Relaxed structures: Mo

Superlattices of Mo and V were built with (001) interfaces. Each has n planes of Mo and then n of V, and n was varied. Each stands free: its atoms and lattice relaxed, so the two kinds of layer share one in-plane lattice. The two pure crystals are given unstrained, in the same structure.

Mo (Im-3m), relaxed in revTPSS (VASP):
{"group": "Im-3m", "cell": {"a": 3.145}, "sites": [["Mo", "2a", 0, 0, 0]]}

VMo (Pm-3m), 1 + 1 superlattice, relaxed in r2SCAN (our DFT code):
{"group": "Pm-3m", "cell": {"a": 3.056}, "sites": [["Mo", "1b", 0.5, 0.5, 0.5], ["V", "1a", 0, 0, 0]]}

VMo (Pm-3m), 1 + 1 superlattice, relaxed in PBEsol (our DFT code):
{"group": "Pm-3m", "cell": {"a": 3.035}, "sites": [["Mo", "1b", 0.5, 0.5, 0.5], ["V", "1a", 0, 0, 0]]}

VMo (Pm-3m), 1 + 1 superlattice, relaxed in LDA (VASP):
{"group": "Pm-3m", "cell": {"a": 3.016}, "sites": [["Mo", "1b", 0.5, 0.5, 0.5], ["V", "1a", 0, 0, 0]]}

VMo (Pm-3m), 1 + 1 superlattice, relaxed in OFR2 (VASP):
{"group": "Pm-3m", "cell": {"a": 3.046}, "sites": [["Mo", "1b", 0.5, 0.5, 0.5], ["V", "1a", 0, 0, 0]]}

VMo (Pm-3m), 1 + 1 superlattice, relaxed in revTPSS (VASP):
{"group": "Pm-3m", "cell": {"a": 3.049}, "sites": [["Mo", "1b", 0.5, 0.5, 0.5], ["V", "1a", 0, 0, 0]]}

VMo (Pm-3m), 1 + 1 superlattice, relaxed in HISS (our DFT code):
{"group": "Pm-3m", "cell": {"a": 3.033}, "sites": [["Mo", "1b", 0.5, 0.5, 0.5], ["V", "1a", 0, 0, 0]]}

VMo (Pm-3m), 1 + 1 superlattice, relaxed in HSE06 (our DFT code):
{"group": "Pm-3m", "cell": {"a": 3.042}, "sites": [["Mo", "1b", 0.5, 0.5, 0.5], ["V", "1a", 0, 0, 0]]}

VMo (P4/nmm), 2 + 2 superlattice, relaxed in r2SCAN (our DFT code):
{"group": "P4/nmm", "origin": 2, "cell": {"a": 3.063, "c": 6.115}, "sites": [["Mo", "2c", 0.25, 0.25, 0.6294], ["V", "2c", 0.25, 0.25, 0.1213]]}

VMo (P4/nmm), 2 + 2 superlattice, relaxed in PBEsol (our DFT code):
{"group": "P4/nmm", "origin": 2, "cell": {"a": 3.042, "c": 6.073}, "sites": [["Mo", "2c", 0.25, 0.25, 0.6299], ["V", "2c", 0.25, 0.25, 0.1208]]}

VMo (P4/nmm), 2 + 2 superlattice, relaxed in HISS (our DFT code):
{"group": "P4/nmm", "origin": 2, "cell": {"a": 3.038, "c": 6.071}, "sites": [["Mo", "2c", 0.25, 0.25, 0.6297], ["V", "2c", 0.25, 0.25, 0.1213]]}

VMo (P4/nmm), 2 + 2 superlattice, relaxed in HSE06 (our DFT code):
{"group": "P4/nmm", "origin": 2, "cell": {"a": 3.045, "c": 6.086}, "sites": [["Mo", "2c", 0.25, 0.25, 0.6296], ["V", "2c", 0.25, 0.25, 0.1212]]}

VMo (P4/mmm), 3 + 3 superlattice, relaxed in PBEsol (our DFT code):
{"group": "P4/mmm", "cell": {"a": 3.054, "c": 9.081}, "sites": [["Mo", "1b", 0, 0, 0.5], ["Mo", "2h", 0.5, 0.5, 0.3254], ["V", "1c", 0.5, 0.5, 0], ["V", "2g", 0, 0, 0.1607]]}

VMo (P4/mmm), 3 + 3 superlattice, relaxed in HISS (our DFT code):
{"group": "P4/mmm", "cell": {"a": 3.062, "c": 9.008}, "sites": [["Mo", "1b", 0, 0, 0.5], ["Mo", "2h", 0.5, 0.5, 0.3254], ["V", "1c", 0.5, 0.5, 0], ["V", "2g", 0, 0, 0.1599]]}

VMo (P4/mmm), 3 + 3 superlattice, relaxed in HSE06 (our DFT code):
{"group": "P4/mmm", "cell": {"a": 3.065, "c": 9.065}, "sites": [["Mo", "1b", 0, 0, 0.5], ["Mo", "2h", 0.5, 0.5, 0.3257], ["V", "1c", 0.5, 0.5, 0], ["V", "2g", 0, 0, 0.1607]]}

VMo (P4/nmm), 4 + 4 superlattice, relaxed in r2SCAN (our DFT code):
{"group": "P4/nmm", "origin": 2, "cell": {"a": 3.085, "c": 12.159}, "sites": [["Mo", "2c", 0.25, 0.25, 0.4339], ["Mo", "2c", 0.25, 0.25, 0.6953], ["V", "2c", 0.25, 0.25, 0.1796], ["V", "2c", 0.25, 0.25, 0.9411]]}

VMo (P4/nmm), 4 + 4 superlattice, relaxed in PBEsol (our DFT code):
{"group": "P4/nmm", "origin": 2, "cell": {"a": 3.06, "c": 12.101}, "sites": [["Mo", "2c", 0.25, 0.25, 0.4338], ["Mo", "2c", 0.25, 0.25, 0.6957], ["V", "2c", 0.25, 0.25, 0.1794], ["V", "2c", 0.25, 0.25, 0.9408]]}

VMo (P4/nmm), 4 + 4 superlattice, relaxed in HISS (our DFT code):
{"group": "P4/nmm", "origin": 2, "cell": {"a": 3.076, "c": 11.947}, "sites": [["Mo", "2c", 0.25, 0.25, 0.4338], ["Mo", "2c", 0.25, 0.25, 0.6962], ["V", "2c", 0.25, 0.25, 0.1777], ["V", "2c", 0.25, 0.25, 0.9428]]}

VMo (P4/nmm), 4 + 4 superlattice, relaxed in HSE06 (our DFT code):
{"group": "P4/nmm", "origin": 2, "cell": {"a": 3.078, "c": 12.022}, "sites": [["Mo", "2c", 0.25, 0.25, 0.4339], ["Mo", "2c", 0.25, 0.25, 0.6958], ["V", "2c", 0.25, 0.25, 0.1785], ["V", "2c", 0.25, 0.25, 0.9421]]}
